Relaxed structures: Ag2HgGeS2Te2

Films of Ag2HgGeS2Te2 with (110) faces were cut to different thicknesses. Each has the bulk's composition, and bare surfaces. Indices refer to the conventional cell of the ordered crystal (Fmm2). The in-plane lattice was held at the bulk's, and all atoms relaxed.

The (110) surface of Ag2HgGeS2Te2 (Fmm2), 6.0 Å film, relaxed in PBEsol:
16
Lattice="6.0045 0 0 0 11.8436 0 0 0 18.7721" pbc="T T F"
Te 3.905 7.776 6.41
Ag 5.926 9.371 6.51
S 1.557 10.952 6.983
Ge 2.79 9.498 8.038
Ag 5.678 6.957 8.284
Te 0.853 1.855 8.944
Hg 2.803 3.623 8.952
S 4.021 10.958 9.3
S 4.603 5.036 9.472
Te 1.767 7.777 9.828
Hg 5.821 9.545 9.82
Ag 2.947 1.036 10.488
Ge 5.834 3.576 10.734
S 1.063 5.03 11.789
Ag 2.698 3.449 12.263
Te 4.719 1.854 12.362

The (110) surface of Ag2HgGeS2Te2 (Fmm2), 9.0 Å film, relaxed in PBEsol:
24
Lattice="6.0045 0 0 0 11.8436 0 0 0 21.772" pbc="T T F"
Te 3.877 8.297 5.989
Ag 5.887 9.924 6.5
S 1.747 11.231 7.065
Ag 5.631 7.31 7.657
Ge 2.907 9.608 8.022
Te 0.868 1.294 9.124
Hg 2.878 2.964 9.112
Te 1.57 7.692 9.349
S 4.317 10.71 9.37
S 4.577 4.572 9.553
Ag 2.747 0.16 10.886
Ge 5.749 3.044 10.886
Ag 2.747 5.637 10.886
Hg 5.749 9.16 10.886
S 0.918 4.572 12.219
Te 3.924 7.692 12.423
S 1.178 10.71 12.402
Te 4.627 1.294 12.648
Hg 2.617 2.964 12.66
Ge 2.587 9.608 13.75
Ag 5.868 7.31 14.115
S 3.748 11.231 14.707
Ag 5.612 9.924 15.272
Te 1.618 8.297 15.783

The (110) surface of Ag2HgGeS2Te2 (Fmm2), 9.0 Å film, relaxed in r2SCAN:
24
Lattice="6.0888 0 0 0 11.9541 0 0 0 21.772" pbc="T T F"
Te 3.906 8.388 5.915
Ag 5.968 10.017 6.391
S 1.771 11.319 7.025
Ag 5.714 7.373 7.545
Ge 2.942 9.71 7.95
Te 0.882 1.373 9.142
Hg 2.919 3.016 9.081
Te 1.58 7.781 9.26
S 4.362 10.736 9.325
S 4.644 4.594 9.573
Ag 2.786 0.07 10.886
Ge 5.83 3.097 10.886
Ag 2.786 5.801 10.886
Hg 5.83 9.165 10.886
S 0.927 4.594 12.199
S 1.21 10.736 12.447
Te 3.992 7.781 12.512
Te 4.69 1.373 12.63
Hg 2.653 3.016 12.691
Ge 2.63 9.71 13.822
Ag 5.946 7.373 14.227
S 3.8 11.319 14.747
Ag 5.692 10.017 15.381
Te 1.666 8.388 15.857

The (110) surface of Ag2HgGeS2Te2 (Fmm2), 12.0 Å film, relaxed in PBEsol:
32
Lattice="6.0045 0 0 0 11.8436 0 0 0 24.7718" pbc="T T F"
Te 3.886 8.076 6.259
Ag 5.877 9.704 6.719
S 1.655 11.189 7.095
Ge 2.836 9.601 8.077
Ag 5.353 6.926 8.176
Te 0.93 1.445 9.093
Hg 3.007 3.098 9.17
S 4.242 10.784 9.398
S 4.72 4.772 9.501
Te 1.528 7.774 9.49
Ge 0.005 3.313 10.849
Hg 5.602 9.222 10.845
Ag 3.018 5.925 10.934
Ag 2.485 11.754 10.861
Te 4.209 1.821 12.081
S 1.197 4.733 12.156
S 1.168 10.654 12.616
Te 4.161 7.743 12.691
Ag 5.352 0.003 13.838
Hg 2.768 3.301 13.927
Ag 5.884 5.833 13.911
Ge 2.36 9.235 13.923
Te 0.837 1.852 15.282
S 3.649 10.694 15.271
S 4.127 4.862 15.374
Hg 5.362 9.019 15.602
Te 1.435 7.367 15.679
Ag 3.017 1.005 16.596
Ge 5.533 3.679 16.695
S 0.71 5.267 17.677
Ag 2.492 3.782 18.052
Te 4.483 2.155 18.512

The (110) surface of Ag2HgGeS2Te2 (Fmm2), 12.0 Å film, relaxed in r2SCAN:
32
Lattice="6.0888 0 0 0 11.9541 0 0 0 24.7718" pbc="T T F"
Te 3.785 8.058 6.058
Ag 5.859 9.663 6.368
S 1.526 11.168 6.91
Ge 2.743 9.645 7.845
Ag 5.459 7.043 7.883
Te 0.849 1.728 9.157
Hg 2.926 3.357 9.177
S 4.145 10.816 9.18
Te 1.499 7.802 9.347
S 4.728 4.894 9.58
Hg 5.47 9.153 10.507
Ag 2.441 11.897 10.71
Ge 5.926 3.426 10.938
Ag 2.878 6.027 11.054
Te 4.205 1.842 12.111
S 1.144 4.645 12.24
S 1.254 10.622 12.532
Te 4.282 7.819 12.661
Ag 5.609 0.05 13.718
Ge 2.561 9.403 13.834
Ag 6.046 5.92 14.062
Hg 3.017 3.176 14.264
S 3.758 10.871 15.192
Te 0.899 1.825 15.425
S 4.341 4.839 15.592
Te 1.549 7.705 15.615
Hg 5.561 9.334 15.594
Ag 3.028 1.066 16.889
Ge 5.744 3.668 16.927
S 0.872 5.191 17.861
Ag 2.628 3.686 18.403
Te 4.701 2.081 18.713

The (110) surface of Ag2HgGeS2Te2 (Fmm2), 15.0 Å film, relaxed in PBEsol:
40
Lattice="6.0045 0 0 0 11.8436 0 0 0 27.7717" pbc="T T F"
Te 3.929 8.169 6.232
Ag 5.897 9.806 6.777
S 1.735 11.232 7.146
Ge 2.896 9.593 8.131
Ag 5.227 6.824 8.162
Te 0.915 1.304 9.058
Hg 2.961 2.996 9.174
Te 1.463 7.737 9.382
S 4.338 10.712 9.449
S 4.63 4.712 9.508
Ag 2.708 0.125 10.847
Ge 5.987 3.256 10.824
Ag 2.876 5.886 10.863
Hg 5.786 9.212 11.012
S 1.092 4.732 12.185
Te 4.291 1.859 12.274
Te 4.095 7.685 12.567
S 1.355 10.707 12.56
Ag 5.622 0.04 13.886
Hg 2.62 3.377 13.886
Ag 5.622 5.776 13.886
Ge 2.62 9.363 13.886
Te 1.145 7.685 15.205
S 3.884 10.707 15.211
Te 0.949 1.859 15.498
S 4.147 4.732 15.587
Hg 5.458 9.212 16.76
Ag 2.531 0.125 16.925
Ge 5.257 3.256 16.947
Ag 2.363 5.886 16.908
S 0.609 4.712 18.263
S 0.901 10.712 18.323
Te 3.777 7.737 18.39
Hg 2.279 2.996 18.597
Te 4.324 1.304 18.713
Ag 0.013 6.824 19.609
Ge 2.344 9.593 19.64
S 3.505 11.232 20.626
Ag 5.347 9.806 20.995
Te 1.311 8.169 21.54
